Trigonal Ca2RuCuO6 from first principles

Ca2RuCuO6 was derived from Ca2RuAgO6 (R3) by replacing Ag by Cu.

Method
We optimised the atoms and lattice with plane-wave PBEsol in VASP, keeping the symmetry. We then ran HLE16 (VASP) on the result. For comparison we relaxed it with the machine-learned potential MACE-MPA-0.

Computing times, on virtual CPUs of a shared Intel Xeon server
Method | k-points | One run
PBEsol (VASP) | 6×6×6 | not given
HLE16 (VASP) | 6×6×6 | not given
r2SCAN (VASP) | 6×6×6 | not given
HSE06 (Quantum ESPRESSO) | 3×3×3 | 18 min on 16 CPUs
MACE-MPA-0 | n/a | under 1 s on 1 CPU
PBEsol+DMFT (w2dynamics) | 8×8×8 | not given
One run is the wall time to compute the 10-atom cell from scratch, at fixed geometry with those k-points, plus any analysis of its bands, orbitals and charges, which differs between methods. DMFT's k-points and times are for primitive cells, which can have fewer atoms, and one run covers its bands and all the iterations of its loop.

PBEsol often misses the gap of magnetic compounds like this one. HLE16 is the GGA HCTH with its exchange raised by a quarter and its correlation halved, for band gaps. The spins were started parallel, and another order may lie lower.

Structure
The crystal is trigonal (R3). Its primitive cell in JSON:
{"lattice_angstrom": [[2.7247, 1.5731, 4.3596], [-2.7247, 1.5731, 4.3596], [0.0, -3.1462, 4.3596]], "species": ["O", "O", "O", "O", "O", "O", "Ca", "Ca", "Ru", "Cu"], "fractional": [[0.154, 0.7054, 0.3287], [0.7054, 0.3287, 0.154], [0.3287, 0.154, 0.7054], [0.2277, 0.6484, 0.8075], [0.6484, 0.8075, 0.2277], [0.8075, 0.2277, 0.6484], [0.7525, 0.7525, 0.7525], [0.2527, 0.2527, 0.2527], [0.4897, 0.4897, 0.4897], [0.9944, 0.9944, 0.9944]]}

Properties
Formation energy (eV/atom): PBEsol gives −1.781, MACE-MPA-0 gives −1.815
Spin moment per atom (μB): PBEsol gives 0.10, HLE16 gives 0.28
Volume per atom (Å³): PBEsol gives 11.21, MACE-MPA-0 gives 11.89
Bulk modulus (GPa): MACE-MPA-0 gives 103

It has no band gap in PBEsol. In Quantum ESPRESSO, PBEsol converged to another spin state. Dynamical mean-field theory (PBEsol+DMFT in w2dynamics; U = 9.4 eV and J = 0.98 eV on Cu d; U = 4.8 eV and J = 0.62 eV on Ru d; a static U of 8 eV on O p) describes the paramagnet at 600 K. Such results depend on U and J, and some true Mott insulators stay metals. The paramagnet is a metal whose quasiparticles are damped, so its mass enhancement is rough. It has a mass enhancement of 2.6 and unscreened d moments of up to 1.4 μB.

Stability
At 0 K, MACE-MPA-0 finds no imaginary vibration in a supercell of 80 atoms.